Relaxed structures: Ca2CdSb2

Films of Ca2CdSb2 with (010) faces were cut to different thicknesses. Each has the bulk's composition, and bare surfaces. The in-plane lattice was held at the bulk's, and all atoms relaxed.

Ca2CdSb2 (Pnma), relaxed in PBEsol:
{"group": "Pnma", "cell": {"a": 7.137, "b": 4.597, "c": 17.362}, "sites": [["Ca", "4c", 0.0323, 0.25, 0.7713], ["Ca", "4c", 0.2214, 0.25, 0.5537], ["Cd", "4c", 0.1422, 0.25, 0.3496], ["Sb", "4c", 0.2347, 0.25, 0.9299], ["Sb", "4c", 0.2453, 0.25, 0.1835]]}

The (010) surface of Ca2CdSb2 (Pnma), 4.6 Å film, relaxed in PBEsol:
20
Lattice="17.3615 0 0 0 7.1371 0 0 0 15.2986" pbc="T T F"
Sb 15.546 3.399 6.022
Sb 10.496 6.968 6.022
Ca 13.121 1.676 6.221
Ca 12.921 5.244 6.221
Cd 3.099 3.041 6.739
Cd 5.582 6.609 6.739
Sb 2.692 0.175 6.949
Sb 5.989 3.743 6.949
Ca 8.636 1.839 7.362
Ca 0.045 5.408 7.362
Ca 17.317 1.73 7.936
Ca 8.726 5.298 7.936
Sb 11.373 3.394 8.35
Sb 14.67 6.962 8.35
Cd 11.78 0.528 8.559
Cd 14.262 4.096 8.559
Ca 4.44 1.893 9.078
Ca 4.241 5.461 9.078
Sb 6.865 0.17 9.276
Sb 1.816 3.738 9.276

The (010) surface of Ca2CdSb2 (Pnma), 4.6 Å film, relaxed in r2SCAN:
20
Lattice="17.6175 0 0 0 7.3772 0 0 0 15.2986" pbc="T T F"
Sb 15.745 3.641 6.066
Sb 10.682 7.33 6.066
Ca 13.367 1.802 6.232
Ca 13.059 5.49 6.232
Cd 3.203 3.015 6.707
Cd 5.605 6.704 6.707
Sb 2.74 0.146 6.945
Sb 6.069 3.835 6.945
Ca 8.722 1.891 7.47
Ca 0.087 5.58 7.47
Ca 17.531 1.797 7.828
Ca 8.896 5.486 7.828
Sb 11.548 3.542 8.353
Sb 14.878 7.231 8.353
Cd 12.012 0.673 8.591
Cd 14.414 4.362 8.591
Ca 4.559 1.887 9.067
Ca 4.25 5.576 9.067
Sb 6.936 0.048 9.232
Sb 1.873 3.736 9.232

The (010) surface of Ca2CdSb2 (Pnma), 6.9 Å film, relaxed in PBEsol:
30
Lattice="17.3615 0 0 0 7.1371 0 0 0 17.5972" pbc="T T F"
Sb 15.555 2.36 6.097
Sb 10.487 5.928 6.097
Sb 2.919 1.408 6.348
Sb 5.761 4.976 6.348
Cd 5.574 0.6 6.412
Cd 3.106 4.168 6.412
Ca 13.186 0.493 6.66
Ca 9.387 1.618 6.741
Ca 12.857 4.062 6.66
Ca 16.656 5.186 6.741
Sb 7.233 1.424 8.799
Ca 0.937 1.8 8.799
Sb 11.657 2.198 8.799
Cd 14.917 2.665 8.799
Ca 4.692 3.052 8.799
Sb 1.448 4.992 8.799
Ca 7.744 5.369 8.799
Sb 14.386 5.766 8.799
Cd 11.125 6.233 8.799
Ca 3.988 6.621 8.799
Ca 13.186 0.493 10.938
Ca 9.387 1.618 10.856
Ca 12.857 4.062 10.938
Ca 16.656 5.186 10.856
Cd 5.574 0.6 11.185
Sb 2.919 1.408 11.249
Cd 3.106 4.168 11.185
Sb 5.761 4.976 11.249
Sb 15.555 2.36 11.5
Sb 10.487 5.928 11.5

The (010) surface of Ca2CdSb2 (Pnma), 9.2 Å film, relaxed in PBEsol:
40
Lattice="17.3615 0 0 0 7.1371 0 0 0 19.8959" pbc="T T F"
Sb 15.614 2.126 6.236
Sb 10.428 5.694 6.236
Sb 3.081 1.647 6.369
Sb 5.6 5.216 6.369
Cd 5.778 0.847 6.596
Cd 2.902 4.415 6.596
Ca 13.229 0.245 6.748
Ca 12.814 3.813 6.748
Ca 9.641 1.52 6.764
Ca 16.402 5.088 6.764
Ca 0.819 1.899 8.549
Ca 7.862 5.468 8.549
Sb 7.506 1.826 8.749
Ca 4.791 3.24 8.696
Sb 1.175 5.395 8.749
Ca 3.89 6.808 8.696
Sb 11.796 1.897 8.937
Cd 14.751 2.57 8.896
Sb 14.246 5.466 8.937
Cd 11.291 6.139 8.896
Cd 6.07 0.998 11
Sb 3.115 1.671 10.959
Cd 2.611 4.567 11
Sb 5.566 5.24 10.959
Sb 16.186 1.742 11.147
Sb 9.856 5.311 11.147
Ca 13.472 0.329 11.2
Ca 12.571 3.897 11.2
Ca 9.5 1.669 11.347
Ca 16.542 5.238 11.347
Ca 0.96 2.049 13.132
Ca 4.548 3.324 13.148
Ca 7.721 5.617 13.132
Ca 4.133 6.892 13.148
Cd 14.459 2.722 13.3
Cd 11.583 6.29 13.3
Sb 11.762 1.921 13.527
Sb 14.28 5.49 13.527
Sb 6.933 1.443 13.66
Sb 1.748 5.011 13.66
